Relaxed structures: GeTiO4

Biaxial strain was applied to GeTiO4 in the (100) plane. Positive strain is tensile. Indices refer to the conventional cell of the ordered crystal (Cc). The atoms and the rest of the lattice relaxed, so that the only stress is the imposed one.

GeTiO4 (Cc), relaxed in r2SCAN (doubtful):
{"group": "Cc", "cell": {"a": 5.591, "b": 9.557, "c": 9.236, "beta": 91.79}, "sites": [["Ge", "4a", 0.077, 0.366, 0.3373], ["O", "4a", 0.1034, 0.3301, 0.521], ["O", "4a", 0.139, 0.458, 0.8101], ["O", "4a", 0.2757, 0.2614, 0.2451], ["O", "4a", 0.2872, 0.1677, 0.7727], ["Ti", "4a", 0.0749, 0.2987, 0.7115]]}

GeTiO4 (Cc), relaxed in r2SCAN+D3(BJ)-ATM+SOC:
{"group": "Cc", "cell": {"a": 5.646, "b": 9.145, "c": 8.807, "beta": 93.61}, "sites": [["Ge", "4a", 0.0775, 0.4013, 0.3376], ["O", "4a", 0.0932, 0.3341, 0.5219], ["O", "4a", 0.1369, 0.4119, 0.8421], ["O", "4a", 0.2816, 0.3097, 0.2333], ["O", "4a", 0.294, 0.123, 0.7521], ["Ti", "4a", 0.0739, 0.2633, 0.7106]]}

GeTiO4 (Cc), relaxed in HSE06:
{"group": "Cc", "cell": {"a": 5.674, "b": 9.75, "c": 9.299, "beta": 90.88}, "sites": [["Ge", "4a", 0.0765, 0.3564, 0.3371], ["O", "4a", 0.0915, 0.3322, 0.5215], ["O", "4a", 0.1186, 0.4712, 0.7998], ["O", "4a", 0.2928, 0.2592, 0.2559], ["O", "4a", 0.3019, 0.1933, 0.7715], ["Ti", "4a", 0.0758, 0.3095, 0.7119]]}

GeTiO4 (Cc), relaxed in HSE12:
{"group": "Cc", "cell": {"a": 5.668, "b": 9.762, "c": 9.301, "beta": 90.71}, "sites": [["Ge", "4a", 0.0765, 0.3527, 0.3371], ["O", "4a", 0.0901, 0.3323, 0.5215], ["O", "4a", 0.1166, 0.4762, 0.796], ["O", "4a", 0.2945, 0.2556, 0.2585], ["O", "4a", 0.3037, 0.1995, 0.7726], ["Ti", "4a", 0.0759, 0.3132, 0.712]]}

GeTiO4 (Cc), -2% biaxial strain in the (100) plane, relaxed in r2SCAN (doubtful):
{"group": "Cc", "cell": {"a": 5.676, "b": 9.292, "c": 8.956, "beta": 92.89}, "sites": [["Ge", "4a", 0.0771, 0.3912, 0.3373], ["O", "4a", 0.0915, 0.3333, 0.5216], ["O", "4a", 0.1326, 0.4247, 0.8336], ["O", "4a", 0.2847, 0.299, 0.2385], ["O", "4a", 0.2968, 0.1386, 0.7557], ["Ti", "4a", 0.0744, 0.2732, 0.7111]]}

GeTiO4 (Cc), -2% biaxial strain in the (100) plane, relaxed in PBEsol:
{"group": "Cc", "cell": {"a": 5.695, "b": 9.469, "c": 9.105, "beta": 92.14}, "sites": [["Ge", "4a", 0.0768, 0.3797, 0.337], ["O", "4a", 0.0915, 0.3325, 0.522], ["O", "4a", 0.1281, 0.439, 0.8234], ["O", "4a", 0.2879, 0.2859, 0.2435], ["O", "4a", 0.2979, 0.1562, 0.7602], ["Ti", "4a", 0.075, 0.2848, 0.7116]]}

GeTiO4 (Cc), -2% biaxial strain in the (100) plane, relaxed in r2SCAN+D3(BJ)-ATM+SOC:
{"group": "Cc", "cell": {"a": 5.69, "b": 8.967, "c": 8.643, "beta": 93.99}, "sites": [["Ge", "4a", 0.0773, 0.4112, 0.3379], ["O", "4a", 0.0901, 0.3344, 0.5222], ["O", "4a", 0.1344, 0.3981, 0.851], ["O", "4a", 0.2847, 0.3251, 0.2304], ["O", "4a", 0.2973, 0.1105, 0.7462], ["Ti", "4a", 0.0734, 0.2519, 0.71]]}

GeTiO4 (Cc), -2% biaxial strain in the (100) plane, relaxed in HSE06:
{"group": "Cc", "cell": {"a": 5.715, "b": 9.546, "c": 9.125, "beta": 91.56}, "sites": [["Ge", "4a", 0.0766, 0.3748, 0.337], ["O", "4a", 0.0864, 0.3328, 0.5217], ["O", "4a", 0.1175, 0.446, 0.8184], ["O", "4a", 0.2958, 0.2855, 0.2489], ["O", "4a", 0.3056, 0.1692, 0.7601], ["Ti", "4a", 0.0754, 0.2899, 0.7118]]}

GeTiO4 (Cc), -2% biaxial strain in the (100) plane, relaxed in HSE12:
{"group": "Cc", "cell": {"a": 5.71, "b": 9.553, "c": 9.108, "beta": 91.45}, "sites": [["Ge", "4a", 0.0765, 0.3736, 0.3368], ["O", "4a", 0.0855, 0.3329, 0.5216], ["O", "4a", 0.1155, 0.4479, 0.8171], ["O", "4a", 0.2973, 0.285, 0.25], ["O", "4a", 0.3071, 0.1721, 0.7602], ["Ti", "4a", 0.0754, 0.2913, 0.7119]]}

GeTiO4 (Cc), -1% biaxial strain in the (100) plane, relaxed in r2SCAN (doubtful):
{"group": "Cc", "cell": {"a": 5.656, "b": 9.386, "c": 9.046, "beta": 92.59}, "sites": [["Ge", "4a", 0.0771, 0.3847, 0.3373], ["O", "4a", 0.0932, 0.3329, 0.5214], ["O", "4a", 0.1335, 0.4335, 0.8275], ["O", "4a", 0.2834, 0.2896, 0.2409], ["O", "4a", 0.2953, 0.1469, 0.7594], ["Ti", "4a", 0.0747, 0.2801, 0.7112]]}

GeTiO4 (Cc), -1% biaxial strain in the (100) plane, relaxed in PBEsol:
{"group": "Cc", "cell": {"a": 5.669, "b": 9.565, "c": 9.197, "beta": 91.8}, "sites": [["Ge", "4a", 0.0768, 0.3711, 0.337], ["O", "4a", 0.0955, 0.3316, 0.5219], ["O", "4a", 0.1301, 0.4505, 0.8151], ["O", "4a", 0.285, 0.273, 0.2459], ["O", "4a", 0.2948, 0.1663, 0.7661], ["Ti", "4a", 0.0751, 0.2936, 0.7117]]}

GeTiO4 (Cc), -1% biaxial strain in the (100) plane, relaxed in r2SCAN+D3(BJ)-ATM+SOC:
{"group": "Cc", "cell": {"a": 5.664, "b": 9.058, "c": 8.731, "beta": 93.88}, "sites": [["Ge", "4a", 0.0775, 0.406, 0.3377], ["O", "4a", 0.0917, 0.3344, 0.5221], ["O", "4a", 0.1368, 0.4054, 0.8464], ["O", "4a", 0.2825, 0.3164, 0.2319], ["O", "4a", 0.2952, 0.1167, 0.7493], ["Ti", "4a", 0.0736, 0.2579, 0.7103]]}

GeTiO4 (Cc), -1% biaxial strain in the (100) plane, relaxed in HSE06:
{"group": "Cc", "cell": {"a": 5.694, "b": 9.643, "c": 9.218, "beta": 91.29}, "sites": [["Ge", "4a", 0.0765, 0.3664, 0.3371], ["O", "4a", 0.0877, 0.3325, 0.5216], ["O", "4a", 0.1194, 0.4575, 0.81], ["O", "4a", 0.2943, 0.273, 0.2525], ["O", "4a", 0.3038, 0.1797, 0.7647], ["Ti", "4a", 0.0755, 0.2989, 0.7118]]}

GeTiO4 (Cc), -1% biaxial strain in the (100) plane, relaxed in HSE12:
{"group": "Cc", "cell": {"a": 5.696, "b": 9.65, "c": 9.201, "beta": 91.17}, "sites": [["Ge", "4a", 0.0764, 0.3655, 0.337], ["O", "4a", 0.085, 0.3329, 0.5215], ["O", "4a", 0.1158, 0.4589, 0.809], ["O", "4a", 0.2974, 0.2739, 0.2544], ["O", "4a", 0.3069, 0.1833, 0.7639], ["Ti", "4a", 0.0757, 0.3, 0.712]]}

GeTiO4 (Cc), +1% biaxial strain in the (100) plane, relaxed in r2SCAN (doubtful):
{"group": "Cc", "cell": {"a": 5.599, "b": 9.576, "c": 9.228, "beta": 91.83}, "sites": [["Ge", "4a", 0.0771, 0.3672, 0.3373], ["O", "4a", 0.1029, 0.3304, 0.5211], ["O", "4a", 0.1362, 0.4566, 0.811], ["O", "4a", 0.2774, 0.2643, 0.2448], ["O", "4a", 0.2886, 0.1677, 0.772], ["Ti", "4a", 0.075, 0.2978, 0.7115]]}

GeTiO4 (Cc), +1% biaxial strain in the (100) plane, relaxed in PBEsol:
{"group": "Cc", "cell": {"a": 5.604, "b": 9.759, "c": 9.383, "beta": 90.56}, "sites": [["Ge", "4a", 0.4236, 0.1556, 0.1626], ["O", "4a", 0.2125, 0.3001, 0.7162], ["O", "4a", 0.2209, 0.2653, 0.2448], ["O", "4a", 0.3669, 0.0134, 0.7121], ["O", "4a", 0.3946, 0.1705, 0.9784], ["Ti", "4a", 0.4242, 0.1793, 0.7882]]}

GeTiO4 (Cc), +1% biaxial strain in the (100) plane, relaxed in r2SCAN+D3(BJ)-ATM+SOC:
{"group": "Cc", "cell": {"a": 5.62, "b": 9.241, "c": 8.905, "beta": 93.37}, "sites": [["Ge", "4a", 0.0776, 0.3947, 0.3375], ["O", "4a", 0.0956, 0.3335, 0.5217], ["O", "4a", 0.1392, 0.4208, 0.8363], ["O", "4a", 0.2791, 0.2994, 0.2352], ["O", "4a", 0.2916, 0.1307, 0.7562], ["Ti", "4a", 0.0741, 0.2703, 0.7108]]}

GeTiO4 (Cc), +1% biaxial strain in the (100) plane, relaxed in HSE12:
{"group": "Cc", "cell": {"a": 5.653, "b": 9.845, "c": 9.387, "beta": 90.17}, "sites": [["Ge", "4a", 0.4237, 0.1624, 0.1625], ["O", "4a", 0.1938, 0.2789, 0.7236], ["O", "4a", 0.2022, 0.2651, 0.2293], ["O", "4a", 0.3815, 0.0026, 0.7201], ["O", "4a", 0.4179, 0.1667, 0.9786], ["Ti", "4a", 0.4237, 0.1705, 0.7883]]}

GeTiO4 (Cc), +2% biaxial strain in the (100) plane, relaxed in r2SCAN (doubtful):
{"group": "Cc", "cell": {"a": 5.543, "b": 9.671, "c": 9.321, "beta": 91.08}, "sites": [["Ge", "4a", 0.4248, 0.1887, 0.3376], ["O", "4a", 0.2184, 0.2591, 0.8042], ["O", "4a", 0.2265, 0.313, 0.2699], ["O", "4a", 0.3627, 0.0321, 0.2535], ["O", "4a", 0.3874, 0.1719, 0.521], ["Ti", "4a", 0.4231, 0.1465, 0.7115]]}

GeTiO4 (Cc), +2% biaxial strain in the (100) plane, relaxed in PBEsol:
{"group": "Cc", "cell": {"a": 5.613, "b": 9.855, "c": 9.477, "beta": 90.02}, "sites": [["Ge", "4a", 0.4236, 0.1664, 0.3379], ["O", "4a", 0.2047, 0.2808, 0.7816], ["O", "4a", 0.212, 0.2785, 0.2697], ["O", "4a", 0.3679, 0.0028, 0.2756], ["O", "4a", 0.4111, 0.1672, 0.5216], ["Ti", "4a", 0.4235, 0.166, 0.7113]]}

GeTiO4 (Cc), +2% biaxial strain in the (100) plane, relaxed in r2SCAN+D3(BJ)-ATM+SOC (doubtful: the cells may differ in a second way, such as a distortion that only some of them made, so their differences needn't come from the stated change):
{"group": "Cc", "cell": {"a": 5.578, "b": 9.333, "c": 8.998, "beta": 93.09}, "sites": [["Ge", "4a", 0.0747, 0.2771, 0.1627], ["O", "4a", 0.0984, 0.3319, 0.9798], ["O", "4a", 0.1392, 0.4219, 0.2803], ["O", "4a", 0.2803, 0.1414, 0.2054], ["O", "4a", 0.2871, 0.2867, 0.6851], ["Ti", "4a", 0.0775, 0.3879, 0.7891]]}

GeTiO4 (Cc), +2% biaxial strain in the (100) plane, relaxed in HSE12:
{"group": "Cc", "cell": {"a": 5.644, "b": 9.942, "c": 9.476, "beta": 90.09}, "sites": [["Ge", "4a", 0.4235, 0.1653, 0.1615], ["O", "4a", 0.1856, 0.2658, 0.723], ["O", "4a", 0.193, 0.2622, 0.226], ["O", "4a", 0.3967, 0.0024, 0.2237], ["O", "4a", 0.4204, 0.1653, 0.9789], ["Ti", "4a", 0.4236, 0.1659, 0.7893]]}

GeTiO4 (Cc), +2% biaxial strain in the (100) plane, other dimensions held, relaxed in r2SCAN (doubtful):
{"group": "Cc", "cell": {"a": 5.629, "b": 9.671, "c": 9.32, "beta": 92.26}, "sites": [["Ge", "4a", 0.0776, 0.3607, 0.3373], ["O", "4a", 0.0896, 0.3325, 0.5212], ["O", "4a", 0.1367, 0.4661, 0.8043], ["O", "4a", 0.2839, 0.2567, 0.255], ["O", "4a", 0.2945, 0.1793, 0.7683], ["Ti", "4a", 0.0748, 0.3055, 0.7116]]}

GeTiO4 (Cc), +2% biaxial strain in the (100) plane, other dimensions held, relaxed in PBEsol:
{"group": "Cc", "cell": {"a": 5.64, "b": 9.855, "c": 9.476, "beta": 91.41}, "sites": [["Ge", "4a", 0.4222, 0.1581, 0.1621], ["O", "4a", 0.2006, 0.2902, 0.7261], ["O", "4a", 0.208, 0.2652, 0.2316], ["O", "4a", 0.3696, 0.0085, 0.7154], ["O", "4a", 0.4175, 0.1663, 0.9783], ["Ti", "4a", 0.4249, 0.1743, 0.7887]]}

GeTiO4 (Cc), +2% biaxial strain in the (100) plane, other dimensions held, relaxed in r2SCAN+D3(BJ)-ATM+SOC:
{"group": "Cc", "cell": {"a": 5.639, "b": 9.333, "c": 8.995, "beta": 93.69}, "sites": [["Ge", "4a", 0.078, 0.3885, 0.3373], ["O", "4a", 0.0921, 0.3334, 0.5216], ["O", "4a", 0.1392, 0.4289, 0.8308], ["O", "4a", 0.281, 0.2922, 0.24], ["O", "4a", 0.2931, 0.1399, 0.7568], ["Ti", "4a", 0.0738, 0.2766, 0.7111]]}

GeTiO4 (Cc), +2% biaxial strain in the (100) plane, other dimensions held, relaxed in HSE12:
{"group": "Cc", "cell": {"a": 5.672, "b": 9.942, "c": 9.48, "beta": 90.84}, "sites": [["Ge", "4a", 0.4226, 0.1647, 0.1615], ["O", "4a", 0.18, 0.2625, 0.7249], ["O", "4a", 0.1875, 0.2562, 0.2251], ["O", "4a", 0.4049, 0.001, 0.2227], ["O", "4a", 0.423, 0.1656, 0.9789], ["Ti", "4a", 0.4249, 0.1671, 0.7892]]}
